Crystal record: NaBaCdSb (P-43m)

This crystal was built from NaBaHgSb (F-43m) by replacing Hg by Cd, then rearranging the Sb and Cd atoms into a pattern of space group P-43m.

Structure relaxed by r2SCAN in our DFT code. Relaxed separately: PBEsol (our DFT code) and the machine-learned potential SevenNet-0.

Computing times, on virtual CPUs of a shared Intel Xeon server
Method | k-points | One run
r2SCAN (our DFT code) | 4×4×4 | 5.6 min on 1 CPU
r2SCAN (VASP) | 4×4×4 | not given
PBEsol (our DFT code) | 4×4×4 | 2.1 min on 1 CPU
mBEEF (VASP) | 4×4×4 | not given
r2SCAN+SOC (our DFT code) | 4×4×4 | 4 min on 4 CPUs
r2SCANh+SOC (our DFT code) | 2×2×2 | 5.4 min on 8 CPUs
SevenNet-0 | n/a | under 1 s on 1 CPU
One run is the wall time to compute the 16-atom cell from scratch, at fixed geometry with those k-points, plus any analysis of its bands, orbitals and charges, which differs between methods.

Formation energy (eV/atom): r2SCAN gives −0.531, PBEsol gives −0.436, SevenNet-0 gives −0.487
Volume per atom (Å³): r2SCAN gives 33.43, PBEsol gives 31.58, SevenNet-0 gives 33.98
Bulk modulus (GPa): PBEsol gives 24
Shear modulus (GPa): PBEsol gives 7
Debye temperature from elasticity (K): PBEsol gives 121

It has no band gap in r2SCAN.

At 0 K, PBEsol finds a vibration that is very soft or unstable. In r2SCAN another ordering, of space group F-43m, lies 112 meV/atom lower.

data_NaBaCdSb
_symmetry_space_group_name_H-M 'P-43m'
_symmetry_Int_Tables_number 215
_cell_length_a 8.118
_cell_length_b 8.118
_cell_length_c 8.118
_cell_angle_alpha 90
_cell_angle_beta 90
_cell_angle_gamma 90
loop_
_atom_site_label
_atom_site_fract_x
_atom_site_fract_y
_atom_site_fract_z
Na1 0.2351 0.2351 0.2351
Sb1 0 0 0.5
Cd1 0.5 0.5 0.5
Ba1 0.2395 0.2395 0.7605
Cd2 0 0.5 0.5
Sb2 0 0 0